Relaxed structures: Mg2GeO4

In Mg2GeO4, one Mg atom in 16 was replaced by Fe, Te or Pb. All runs used one cell of 56 atoms, in which the atoms and the lattice relaxed.

Mg2GeO4 (Fd-3m), relaxed in vdW-DF3-opt2 (Quantum ESPRESSO):
{"group": "Fd-3m", "origin": 2, "cell": {"a": 8.298}, "sites": [["Ge", "8b", 0.125, 0.125, 0.625], ["Mg", "16c", 0, 0, 0], ["O", "32e", 0.0003, 0.0003, 0.2497]]}

Fe substituting for Mg in Mg2GeO4 (Fd-3m), 1 in 16, spin-polarized, relaxed in HSE06 (our DFT code):
{"group": "R-3m", "cell": {"a": 11.698, "c": 14.26}, "sites": [["Fe", "3a", 0, 0, 0], ["Ge", "6c", 0, 0, 0.3749], ["Ge", "18h", 0.0027, 0.5013, 0.3749], ["Mg", "9e", 0, 0.5, 0], ["Mg", "18g", 0, 0.25, 0.5], ["Mg", "18h", 0.0831, 0.1663, 0.1659], ["O", "6c", 0, 0, 0.25], ["O", "18h", 0.0006, 0.5003, 0.2502], ["O", "18h", 0.0828, 0.1657, 0.4164], ["O", "18h", 0.0854, 0.1709, 0.9163], ["O", "36i", 0.0001, 0.2494, 0.2501]]}

Fe substituting for Mg in Mg2GeO4 (Fd-3m), 1 in 16, spin-polarized, relaxed in PBEsol (our DFT code):
{"group": "R-3m", "cell": {"a": 11.727, "c": 14.278}, "sites": [["Fe", "3a", 0, 0, 0], ["Ge", "6c", 0, 0, 0.3747], ["Ge", "18h", 0.0027, 0.5014, 0.3747], ["Mg", "9e", 0, 0.5, 0], ["Mg", "18g", 0, 0.2499, 0.5], ["Mg", "18h", 0.083, 0.1659, 0.1654], ["O", "6c", 0, 0, 0.2492], ["O", "18h", 0.0007, 0.5004, 0.2494], ["O", "18h", 0.0832, 0.1663, 0.4164], ["O", "18h", 0.0845, 0.169, 0.9176], ["O", "36i", 0.0006, 0.2496, 0.2498]]}

Fe substituting for Mg in Mg2GeO4 (Fd-3m), 1 in 16, spin-polarized, relaxed in r2SCAN (our DFT code):
{"group": "R-3m", "cell": {"a": 11.702, "c": 14.253}, "sites": [["Fe", "3a", 0, 0, 0], ["Ge", "6c", 0, 0, 0.3748], ["Ge", "18h", 0.0029, 0.5014, 0.3748], ["Mg", "9e", 0, 0.5, 0], ["Mg", "18g", 0, 0.2499, 0.5], ["Mg", "18h", 0.0831, 0.1661, 0.1656], ["O", "6c", 0, 0, 0.2496], ["O", "18h", 0.0007, 0.5003, 0.2499], ["O", "18h", 0.083, 0.166, 0.4164], ["O", "18h", 0.0852, 0.1704, 0.9168], ["O", "36i", 0.0004, 0.2495, 0.25]]}

Te substituting for Mg in Mg2GeO4 (Fd-3m), 1 in 16, relaxed in HSE06 (our DFT code):
{"group": "R-3m", "cell": {"a": 11.921, "c": 14.193}, "sites": [["Ge", "6c", 0, 0, 0.376], ["Ge", "18h", 0.0167, 0.5084, 0.3743], ["Mg", "9e", 0, 0.5, 0], ["Mg", "18g", 0, 0.2495, 0.5], ["Mg", "18h", 0.0833, 0.1666, 0.1654], ["O", "6c", 0, 0, 0.2494], ["O", "18h", 0.0047, 0.5023, 0.249], ["O", "18h", 0.082, 0.164, 0.4163], ["O", "18h", 0.0952, 0.1903, 0.9164], ["O", "36i", 0.0041, 0.2481, 0.2505], ["Te", "3a", 0, 0, 0]]}

Te substituting for Mg in Mg2GeO4 (Fd-3m), 1 in 16, relaxed in PBEsol (our DFT code):
{"group": "R-3m", "cell": {"a": 11.945, "c": 14.235}, "sites": [["Ge", "6c", 0, 0, 0.376], ["Ge", "18h", 0.0165, 0.5083, 0.3745], ["Mg", "9e", 0, 0.5, 0], ["Mg", "18g", 0, 0.2495, 0.5], ["Mg", "18h", 0.0833, 0.1667, 0.1655], ["O", "6c", 0, 0, 0.2488], ["O", "18h", 0.0041, 0.502, 0.2488], ["O", "18h", 0.0825, 0.1649, 0.4165], ["O", "18h", 0.0944, 0.1888, 0.9155], ["O", "36i", 0.0048, 0.2489, 0.2502], ["Te", "3a", 0, 0, 0]]}

Te substituting for Mg in Mg2GeO4 (Fd-3m), 1 in 16, relaxed in r2SCAN (our DFT code):
{"group": "R-3m", "cell": {"a": 11.924, "c": 14.197}, "sites": [["Ge", "6c", 0, 0, 0.3761], ["Ge", "18h", 0.0169, 0.5085, 0.3745], ["Mg", "9e", 0, 0.5, 0], ["Mg", "18g", 0, 0.2496, 0.5], ["Mg", "18h", 0.0833, 0.1666, 0.1654], ["O", "6c", 0, 0, 0.2492], ["O", "18h", 0.0043, 0.5021, 0.2491], ["O", "18h", 0.0822, 0.1644, 0.4165], ["O", "18h", 0.0953, 0.1906, 0.9152], ["O", "36i", 0.0045, 0.2485, 0.2504], ["Te", "3a", 0, 0, 0]]}

Pb substituting for Mg in Mg2GeO4 (Fd-3m), 1 in 16, relaxed in HSE06 (our DFT code):
{"group": "R-3m", "cell": {"a": 11.823, "c": 14.369}, "sites": [["Ge", "6c", 0, 0, 0.3769], ["Ge", "18h", 0.0095, 0.5047, 0.3771], ["Mg", "9e", 0, 0.5, 0], ["Mg", "18g", 0, 0.2502, 0.5], ["Mg", "18h", 0.0847, 0.1694, 0.1703], ["O", "6c", 0, 0, 0.2518], ["O", "18h", 0.0004, 0.5002, 0.7474], ["O", "18h", 0.0824, 0.1649, 0.4173], ["O", "18h", 0.0936, 0.1872, 0.903], ["O", "36i", 0.0038, 0.2509, 0.252], ["Pb", "3a", 0, 0, 0]]}

Pb substituting for Mg in Mg2GeO4 (Fd-3m), 1 in 16, relaxed in PBEsol (our DFT code):
{"group": "R-3m", "cell": {"a": 11.85, "c": 14.393}, "sites": [["Ge", "6c", 0, 0, 0.3768], ["Ge", "18h", 0.0096, 0.5048, 0.377], ["Mg", "9e", 0, 0.5, 0], ["Mg", "18g", 0, 0.2502, 0.5], ["Mg", "18h", 0.0846, 0.1692, 0.1699], ["O", "6c", 0, 0, 0.251], ["O", "18h", 0.0004, 0.5002, 0.7481], ["O", "18h", 0.0828, 0.1656, 0.4174], ["O", "18h", 0.0933, 0.1866, 0.9028], ["O", "36i", 0.0044, 0.2514, 0.2518], ["Pb", "3a", 0, 0, 0]]}

Pb substituting for Mg in Mg2GeO4 (Fd-3m), 1 in 16, relaxed in r2SCAN (our DFT code):
{"group": "R-3m", "cell": {"a": 11.823, "c": 14.371}, "sites": [["Ge", "6c", 0, 0, 0.3768], ["Ge", "18h", 0.0095, 0.5048, 0.377], ["Mg", "9e", 0, 0.5, 0], ["Mg", "18g", 0, 0.2502, 0.5], ["Mg", "18h", 0.0847, 0.1693, 0.1702], ["O", "6c", 0, 0, 0.2515], ["O", "18h", 0.0005, 0.5003, 0.7477], ["O", "18h", 0.0826, 0.1652, 0.4174], ["O", "18h", 0.0936, 0.1873, 0.9026], ["O", "36i", 0.004, 0.2511, 0.252], ["Pb", "3a", 0, 0, 0]]}

Pb substituting for Mg in Mg2GeO4 (Fd-3m), 1 in 16, relaxed in vdW-DF3-opt2 (Quantum ESPRESSO):
{"group": "R-3m", "cell": {"a": 11.892, "c": 14.455}, "sites": [["Ge", "6c", 0, 0, 0.3767], ["Ge", "18h", 0.0094, 0.5047, 0.377], ["Mg", "9e", 0, 0.5, 0], ["Mg", "18g", 0, 0.2502, 0.5], ["Mg", "18h", 0.0846, 0.1693, 0.1701], ["O", "6c", 0, 0, 0.2507], ["O", "18h", 0.0005, 0.5002, 0.7484], ["O", "18h", 0.083, 0.166, 0.4175], ["O", "18h", 0.0931, 0.1863, 0.9025], ["O", "36i", 0.0047, 0.2517, 0.2517], ["Pb", "3a", 0, 0, 0]]}
